Relaxed structures: BiTaS2Se2

Sheets with different numbers of (100) layers were taken from layered BiTaS2Se2, stacked as in the bulk. Indices refer to the conventional cell of the ordered crystal (Cm). Each sheet stands free in vacuum, and its atoms and in-plane lattice relaxed.

BiTaS2Se2 (Cm), relaxed in PBE+D3(BJ) (VASP):
{"group": "Cm", "cell": {"a": 12.423, "b": 3.479, "c": 6.698, "beta": 100.93}, "sites": [["Bi", "2a", 0.0096, 0, 0.6513], ["S", "2a", 0.124, 0, 0.3298], ["S", "2a", 0.3696, 0.5, 0.2585], ["Se", "2a", 0.1429, 0.5, 0.9412], ["Se", "2a", 0.3571, 0, 0.8235], ["Ta", "2a", 0.4899, 0, 0.16]]}

A sheet of BiTaS2Se2 (Cm), 1 layer, relaxed in PBE+D3(BJ) (VASP):
6
Lattice="6.7006 0 0 0 3.4983 0 0 0 16.4827" pbc="T T F"
Se 2.019 0 6.496
S 5.892 1.749 6.659
Ta 0.106 0 8.169
Bi 3.527 1.749 8.306
S 5.952 1.749 9.759
Se 1.955 0 9.992

A sheet of BiTaS2Se2 (Cm), 2 layers, relaxed in PBE+D3(BJ) (VASP):
12
Lattice="6.695 0 0 0 3.4917 0 0 0 22.573" pbc="T T F"
Se 1.906 0 6.461
S 5.896 1.746 6.696
Bi 3.485 1.746 8.153
Ta 0.056 0 8.283
S 5.847 1.746 9.803
Se 1.97 0 9.949
Se 3.296 1.746 12.605
S 0.393 0 12.738
Ta 1.346 1.746 14.192
Bi 4.766 0 14.488
S 0.53 0 15.832
Se 3.151 1.746 16.104
